Relaxed structures: GaS

In GaS, one S atom in 26 was replaced by Al or Fe. All runs used one cell of 52 atoms, in which the atoms and the lattice relaxed.

Al substituting for S in GaS (R-3m), 1 in 26, spin-polarized, relaxed in r2SCAN+rVV10:
{"group": "R3", "cell": {"a": 13.048, "c": 22.89}, "sites": [["Al", "3a", 0, 0, 0.2359], ["Ga", "3a", 0, 0, 0.4099], ["Ga", "3a", 0, 0, 0.5157], ["Ga", "9b", 0.0256, 0.4377, 0.0734], ["Ga", "9b", 0.0266, 0.4401, 0.1796], ["Ga", "9b", 0.0476, 0.8717, 0.8457], ["Ga", "9b", 0.051, 0.8726, 0.7399], ["Ga", "9b", 0.1024, 0.7438, 0.0744], ["Ga", "9b", 0.1046, 0.7452, 0.1807], ["Ga", "9b", 0.1803, 0.0516, 0.0791], ["Ga", "9b", 0.1877, 0.0545, 0.1867], ["S", "3a", 0, 0, 0.6928], ["S", "9b", 0.0165, 0.4284, 0.8938], ["S", "9b", 0.0242, 0.4348, 0.3627], ["S", "9b", 0.0494, 0.8703, 0.5602], ["S", "9b", 0.0508, 0.8736, 0.0318], ["S", "9b", 0.0937, 0.7441, 0.8933], ["S", "9b", 0.101, 0.7423, 0.3607], ["S", "9b", 0.1767, 0.0506, 0.361], ["S", "9b", 0.1787, 0.0485, 0.892]]}

Al substituting for S in GaS (R-3m), 1 in 26, spin-polarized, relaxed in rVV10:
{"group": "R3", "cell": {"a": 13.315, "c": 22.908}, "sites": [["Al", "3a", 0, 0, 0.7574], ["Ga", "3a", 0, 0, 0.4825], ["Ga", "3a", 0, 0, 0.5897], ["Ga", "9b", 0.0249, 0.5897, 0.2602], ["Ga", "9b", 0.0266, 0.5885, 0.1522], ["Ga", "9b", 0.0512, 0.1794, 0.9216], ["Ga", "9b", 0.0533, 0.1834, 0.8115], ["Ga", "9b", 0.1045, 0.3586, 0.261], ["Ga", "9b", 0.1062, 0.3599, 0.153], ["Ga", "9b", 0.1762, 0.1284, 0.1536], ["Ga", "9b", 0.1784, 0.1272, 0.2611], ["S", "3a", 0, 0, 0.3087], ["S", "9b", 0.0167, 0.5897, 0.4392], ["S", "9b", 0.0256, 0.5911, 0.9742], ["S", "9b", 0.0486, 0.1787, 0.1069], ["S", "9b", 0.0502, 0.1755, 0.6403], ["S", "9b", 0.0955, 0.35, 0.4386], ["S", "9b", 0.1012, 0.3573, 0.9719], ["S", "9b", 0.1775, 0.1266, 0.9704], ["S", "9b", 0.1796, 0.1297, 0.4384]]}

Fe substituting for S in GaS (R-3m), 1 in 26, spin-polarized, relaxed in r2SCAN+rVV10:
{"group": "R3", "cell": {"a": 12.941, "c": 22.616}, "sites": [["Fe", "3a", 0, 0, 0.1867], ["Ga", "3a", 0, 0, 0.3329], ["Ga", "3a", 0, 0, 0.4398], ["Ga", "9b", 0.0268, 0.4374, 0.9948], ["Ga", "9b", 0.0271, 0.4352, 0.1023], ["Ga", "9b", 0.0509, 0.8709, 0.7697], ["Ga", "9b", 0.0518, 0.8726, 0.663], ["Ga", "9b", 0.1021, 0.7422, 0.995], ["Ga", "9b", 0.1048, 0.7433, 0.1029], ["Ga", "9b", 0.1595, 0.0459, 0.1123], ["Ga", "9b", 0.1747, 0.0497, 0.0033], ["S", "3a", 0, 0, 0.6154], ["S", "9b", 0.0198, 0.4335, 0.2862], ["S", "9b", 0.0243, 0.436, 0.8168], ["S", "9b", 0.0509, 0.8729, 0.952], ["S", "9b", 0.053, 0.8725, 0.4842], ["S", "9b", 0.0996, 0.741, 0.816], ["S", "9b", 0.1033, 0.7429, 0.2816], ["S", "9b", 0.173, 0.0498, 0.2795], ["S", "9b", 0.1806, 0.0507, 0.8157]]}

Fe substituting for S in GaS (R-3m), 1 in 26, spin-polarized, relaxed in rVV10:
{"group": "R3", "cell": {"a": 13.208, "c": 22.669}, "sites": [["Fe", "3a", 0, 0, 0.7344], ["Ga", "3a", 0, 0, 0.4818], ["Ga", "3a", 0, 0, 0.59], ["Ga", "9b", 0.0264, 0.5912, 0.2625], ["Ga", "9b", 0.0284, 0.5901, 0.1531], ["Ga", "9b", 0.0457, 0.1584, 0.8092], ["Ga", "9b", 0.0496, 0.1745, 0.9201], ["Ga", "9b", 0.1017, 0.3603, 0.1536], ["Ga", "9b", 0.1042, 0.3599, 0.2627], ["Ga", "9b", 0.1793, 0.1272, 0.2608], ["Ga", "9b", 0.18, 0.1291, 0.1527], ["S", "3a", 0, 0, 0.3088], ["S", "9b", 0.025, 0.5927, 0.4394], ["S", "9b", 0.0274, 0.5908, 0.9761], ["S", "9b", 0.0493, 0.1717, 0.645], ["S", "9b", 0.0506, 0.1806, 0.1063], ["S", "9b", 0.1, 0.353, 0.9714], ["S", "9b", 0.1024, 0.3571, 0.4387], ["S", "9b", 0.178, 0.1271, 0.9725], ["S", "9b", 0.1808, 0.1276, 0.4378]]}
